Crystal record: RhP4 (Immm)

RhP4 was derived from CoP4 (Pnnm; itself made from MnB4 by substitution) by replacing Co by Rh.

Method
We optimised the atoms and lattice with plane-wave PBE+D3(BJ) in GPAW, keeping the symmetry.

Computing times, on virtual CPUs of a shared server
Method | k-points | One run
PBE+D3(BJ) (GPAW) | 11×11×11 | 3.6 min on 8 CPUs
r2SCAN+rVV10 (VASP) | 11×11×11 | not given
One run is the wall time to compute the 5-atom cell from scratch, at fixed geometry with those k-points, plus any analysis of its bands, orbitals and charges, which differs between methods.

A machine-learned potential finds that this structure, once disturbed, distorts and gains at least 253 meV per atom. The density of states is a broadened average over interpolated bands, and can be 20% or more from the value at the Fermi level itself. The formation energy's elemental references include orthorhombic P.

Structure
{"space_group": "Immm (No. 71)", "abc_angstrom": [3.117, 4.828, 9.733], "angles": [90, 90, 90], "sites": [["P", "8l", 0, 0.2377, 0.3453], ["Rh", "2a", 0, 0, 0]]}

Properties
Method | Formation energy (eV/atom) | Volume per atom (Å³) | Density of states at E_F (states/eV per atom)
PBE+D3(BJ) | −0.009 | 14.65 | 0.32

It has no band gap in PBE+D3(BJ), and the states at the Fermi level are mainly Rh d and P p.

Stability
At 0 K, local-orbital LDA in the program SIESTA finds no imaginary vibration at the zone centre.